Relaxed structures: ReAlSi

In ReAlSi, every Si atom was replaced by Ge, Sn or Pb. Each began in the structure of ReAlSi, and the atoms and the lattice relaxed within its symmetry.

ReAlSi (P4/nmm), relaxed in PBEsol (Quantum ESPRESSO):
{"group": "P4/nmm", "origin": 2, "cell": {"a": 3.167, "c": 8.039}, "sites": [["Al", "2c", 0.25, 0.25, 0.4108], ["Re", "2c", 0.25, 0.25, 0.7682], ["Si", "2c", 0.25, 0.25, 0.0847]]}

ReAlGe (P4/nmm), relaxed in PBEsol (Quantum ESPRESSO):
{"group": "P4/nmm", "origin": 2, "cell": {"a": 3.236, "c": 8.155}, "sites": [["Al", "2c", 0.25, 0.25, 0.4163], ["Ge", "2c", 0.25, 0.25, 0.092], ["Re", "2c", 0.25, 0.25, 0.7568]]}

ReAlSn (P4/nmm), relaxed in PBEsol (Quantum ESPRESSO):
{"group": "P4/nmm", "origin": 2, "cell": {"a": 3.365, "c": 8.73}, "sites": [["Al", "2c", 0.25, 0.25, 0.4255], ["Re", "2c", 0.25, 0.25, 0.7308], ["Sn", "2c", 0.25, 0.25, 0.1079]]}

ReAlPb (P4/nmm), unstable to distortion according to a learned potential, relaxed in PBEsol (Quantum ESPRESSO):
{"group": "P4/nmm", "origin": 2, "cell": {"a": 3.237, "c": 10.764}, "sites": [["Al", "2c", 0.25, 0.25, 0.4303], ["Pb", "2c", 0.25, 0.25, 0.1411], ["Re", "2c", 0.25, 0.25, 0.6833]]}

ReAlGe (P4/nmm), held on the lattice of ReAlSi, relaxed in PBEsol (Quantum ESPRESSO):
{"group": "P4/nmm", "origin": 2, "cell": {"a": 3.167, "c": 8.04}, "sites": [["Al", "2c", 0.25, 0.25, 0.4169], ["Ge", "2c", 0.25, 0.25, 0.091], ["Re", "2c", 0.25, 0.25, 0.7561]]}
